Crystal record: Ag2AuTlTiO4 (P-42m)

This crystal was derived from Ag3TlTiS4 (P-43m) by replacing 33.3% of the Ag by Au in an ordered pattern, then replacing S by O.

Method
The geometry is from HSE06 (our DFT code, 420 eV cutoff) under symmetry constraints. Values from r2SCAN (our DFT code), the machine-learned potential MACE-MPA-0 and mBEEF (VASP) follow a separate relaxation.

Computing times, on virtual CPUs of a shared AMD EPYC server
Method | k-points | One run
HSE06 (our DFT code) | 6×5×5 | 68 s on 4 CPUs
r2SCAN (our DFT code) | 6×5×5 | 55 s on 1 CPU
mBEEF (VASP) | 6×5×5 | not given
TPSS (VASP) | 6×5×5 | not given
HSE12 (our DFT code) | 3×3×3 | 57 s on 1 CPU
MACE-MPA-0 | n/a | under 1 s on 1 CPU
One run is the wall time to compute the 9-atom cell from scratch, at fixed geometry with those k-points, plus any analysis of its bands, orbitals and charges, which differs between methods. Semilocal runs correct the energies, forces and stresses of HSE12 (our DFT code) for a coarse k-mesh, and a single run's time leaves them out.

A machine-learned potential finds that this structure, once disturbed, distorts and gains at least 218 meV per atom. Spin-orbit coupling is left out of the properties listed below, though the crystal holds Tl. mBEEF is a meta-GGA that was fitted to molecules, solids and adsorption together. mBEEF typically makes a semiconductor's gap 0.5 eV too narrow.

Structure
The crystal is tetragonal (P-42m). Its primitive cell in extended XYZ format, in Å:
9
Lattice="5.6618 0 0 0 5.7105 0 0 0 5.7105" pbc="T T T"
O 1.786 1.782 1.782
O 1.786 3.928 3.928
O 3.876 3.928 1.782
O 3.876 1.782 3.928
Ti 2.831 2.855 2.855
Au 0 2.855 2.855
Ag 2.831 0 2.855
Ag 2.831 2.855 0
Tl 0 0 0

Tl has 4 O at 3.09 Å.

Properties
Property | HSE06 | r2SCAN | MACE-MPA-0 | mBEEF
Band gap (eV) | 1.53 | 0.59 | n/a | 0.65
Formation energy (eV/atom) | −0.888 | −0.944 | −0.972 | −1.021
Volume per atom (Å³) | 20.51 | 19.80 | 21.42 | 20.54
Harmonic-mean electron mass (m_e) | n/a | 0.671 | n/a | 0.710
Harmonic-mean hole mass (m_e) | n/a | 1.24 | n/a | 1.33
Highest TO phonon at Γ (cm⁻¹) | 656 | 618 | 586 | n/a

In HSE06 the gap is indirect.

Stability
At 0 K, HSE06 finds it unstable, with imaginary vibration at the zone centre (down to 109i cm⁻¹).